Crystal record: Si6Sn3Ge2C (P3)

Si6Sn3Ge2C was built from SiGe (P-6m2; itself made from Ge by substitution) by replacing 50% of the Ge by Sn in an ordered pattern, then replacing 33.3% of the Ge by C in an ordered pattern.

PBEsol: plane-wave DFT, gave the structure
PET-MAD-S 1.6: machine-learned potential, relaxed for itself
r2SCAN: meta-GGA DFT, relaxed for itself

Computing times, on virtual CPUs of a shared Intel Xeon (Granite Rapids) server
Method | k-points | One run
PBEsol | 4×4×4 | 50 s on 1 CPU
r2SCAN | 4×4×4 | 50 s on 1 CPU
PBE0 | 2×3×3 | 7.5 min on 1 CPU
PET-MAD-S 1.6 | n/a | under 1 s on 1 CPU
One run is the wall time to compute the 12-atom cell from scratch, at fixed geometry with those k-points, plus any analysis of its bands, orbitals and charges, which differs between methods.

The formation energy's elemental references include diamond-cubic C.

The crystal is trigonal, P3 (No. 143), with a = 6.763 Å, c = 6.483 Å. Its sites are Si 3d (0.3535, 0.0064, 0.170), 3d (0.3866, 0.0671, 0.809); Sn 1b (1/3, 2/3, 0.682), 1c (2/3, 1/3, 0.374), 1a (0, 0, 0.303); C 1c (2/3, 1/3, 0.720); Ge 1a (0, 0, 0.709), 1b (1/3, 2/3, 0.274).

Property | PBEsol | PET-MAD-S 1.6 | r2SCAN
Band gap (eV) | 0.00 | n/a | 0.18
Formation energy (eV/atom) | 0.192 | 0.218 | 0.207
Volume per atom (Å³) | 21.40 | 21.58 | 21.61
Bulk modulus (GPa) | 80 | 79 | 82
Shear modulus (GPa) | n/a | 49 | 56
Debye temperature from elasticity (K) | n/a | 398 | 425

It has no band gap in PBEsol. The tight-binding model GFN1-xTB has no result, as it failed a test of convergence.

At 0 K, PBEsol finds no imaginary vibration at the zone centre. In PBEsol it is unstable against its elements.